CoPd5I2 (I4/mmm)

The starting structure is that of Pd5AlI2 (I4/mmm), with Al replaced by Co.

The geometry is from rVV10 (our DFT code, 420 eV cutoff) under symmetry constraints. Single-point runs followed with r2SCAN (our DFT code).

Computing times, on virtual CPUs of a shared Intel Xeon (Granite Rapids) server
Method | k-points | One run
rVV10 (our DFT code) | 9×9×9 | 77 s on 8 CPUs
r2SCAN (our DFT code) | 9×9×9 | 2.4 min on 4 CPUs
One run is the wall time to compute the 8-atom cell from scratch, at fixed geometry with those k-points, plus any analysis of its bands, orbitals and charges, which differs between methods.

The density of states is a broadened average over interpolated bands, and can be 20% or more from the value at the Fermi level itself. The formation energy's elemental references include the I2 molecule. The spins were started parallel, and another order may lie lower. The geometry comes from the rVV10 functional, which tends to make lattice constants too large, by up to about 3%.

Formation energy (eV/atom): rVV10 gives −0.119
Spin moment per atom (μB): rVV10 gives 0.47, r2SCAN gives 0.53
Volume per atom (Å³): rVV10 gives 20.80
Density of states at E_F (states/eV per atom): rVV10 gives 1.09, r2SCAN gives 0.96

It has no band gap in rVV10, and the states at the Fermi level are mainly Pd d and Co d. Local-orbital LDA in the program SIESTA disagrees on the density of states at E_F, giving 1.40 states/eV per atom.

data_CoPd5I2
_symmetry_space_group_name_H-M 'I4/mmm'
_symmetry_Int_Tables_number 139
_cell_length_a 4.053
_cell_length_b 4.053
_cell_length_c 20.259
_cell_angle_alpha 90
_cell_angle_beta 90
_cell_angle_gamma 90
loop_
_atom_site_label
_atom_site_fract_x
_atom_site_fract_y
_atom_site_fract_z
Co1 0 0 0.5
Pd1 0 0.5 0.0904
Pd2 0 0 0
I1 0 0 0.1867